Hexagonal TaMnSi from first principles

This crystal was modelled from NbMnGe (P-62m) by replacing Ge by Si, then replacing Nb by Ta.

PBEsol: plane-wave DFT (Quantum ESPRESSO), gave the structure
PET-OMat-S: machine-learned potential, relaxed for itself
r2SCAN+rVV10: meta-GGA DFT (VASP), at the PBEsol geometry

Computing times, on virtual CPUs of a shared server
Method | k-points | One run
PBEsol (Quantum ESPRESSO) | 6×6×9 | 2.6 min on 8 CPUs
r2SCAN+rVV10 (VASP) | 6×6×9 | not given
PET-OMat-S | n/a | under 1 s on 1 CPU
One run is the wall time to compute the 9-atom cell from scratch, at fixed geometry with those k-points, plus any analysis of its bands, orbitals and charges, which differs between methods.

The density of states is a broadened average over interpolated bands, and can be 20% or more from the value at the Fermi level itself. The formation energy's elemental references include antiferromagnetic fcc Mn. The spins were started parallel, and another order may lie lower.

The crystal is hexagonal, P-62m (No. 189), with a = 6.333 Å, c = 3.448 Å. Its sites are Mn 3f (0, 0.7538, 0); Si 2c (1/3, 2/3, 0), 1b (0, 0, 1/2); Ta 3g (0, 0.4114, 1/2).

At 0 K, PET-OMat-S finds no imaginary vibration in a supercell of 18 atoms.

Property | PBEsol | PET-OMat-S | r2SCAN+rVV10
Formation energy (eV/atom) | −0.609 | −0.582 | n/a
Spin moment per atom (μB) | 0.21 | n/a | 0.70
Volume per atom (Å³) | 13.31 | 13.77 | n/a
Bulk modulus (GPa) | n/a | 185 | n/a
Density of states at E_F (states/eV per atom) | 0.60 | n/a | 0.84

It has no band gap in PBEsol, and the states at the Fermi level are mainly Mn d and Ta d.